Computed properties of LaAlSe3 (Pm-3m)

This crystal was built from LaAlO3 (Pm-3m) by replacing O by Se.

Method
We optimised the atoms and lattice with plane-wave r2SCAN in VASP, keeping the symmetry. We then ran HLE17 (VASP) on the result. For comparison we relaxed it with PBEsol (VASP) and the machine-learned potential SevenNet-l3i5.

Computing times, on virtual CPUs of a shared Intel Xeon server
Method | k-points | One run
r2SCAN (VASP) | 8×8×8 | not given
r2SCAN (GPAW) | 8×8×8 | 2.4 min on 6 CPUs
PBEsol (VASP) | 8×8×8 | not given
HLE17 (VASP) | 8×8×8 | not given
r2SCAN+D3(BJ) (VASP) | 8×8×8 | not given
HSE06 (VASP) | 4×4×4 | not given
SevenNet-l3i5 | n/a | under 1 s on 1 CPU
One run is the wall time to compute the 5-atom cell from scratch, at fixed geometry with those k-points, plus any analysis of its bands, orbitals and charges, which differs between methods.

A machine-learned potential finds that this structure, once disturbed, distorts and gains at least 279 meV per atom. HLE17 is the meta-GGA TPSS with its exchange raised by a quarter and its correlation halved, for band gaps. The density of states is a broadened average over interpolated bands, and can be 20% or more from the value at the Fermi level itself.

Structure
data_LaAlSe3
_symmetry_space_group_name_H-M 'Pm-3m'
_symmetry_Int_Tables_number 221
_cell_length_a 4.917
_cell_length_b 4.917
_cell_length_c 4.917
_cell_angle_alpha 90
_cell_angle_beta 90
_cell_angle_gamma 90
loop_
_atom_site_label
_atom_site_fract_x
_atom_site_fract_y
_atom_site_fract_z
Se1 0 0.5 0.5
Al1 0.5 0.5 0.5
La1 0 0 0

Stability
At 0 K, PBEsol finds it unstable, with imaginary vibration at the zone centre (down to 76i cm⁻¹).

Properties
Property | r2SCAN | PBEsol | SevenNet-l3i5 | HLE17
Formation energy (eV/atom) | −1.339 | −1.137 | −1.161 | n/a
Volume per atom (Å³) | 23.78 | 23.24 | 23.99 | n/a
Bulk modulus (GPa) | n/a | 74 | 77 | n/a
Density of states at E_F (states/eV per atom) | 0.15 | 0.20 | n/a | 0.22
Shear modulus (GPa) | n/a | 37 | 38 | n/a
Debye temperature from elasticity (K) | n/a | 295 | 302 | n/a
Highest phonon at Γ (cm⁻¹) | n/a | 321 | 345 | n/a

It has no band gap in r2SCAN, and the states at the Fermi level are mainly Se p.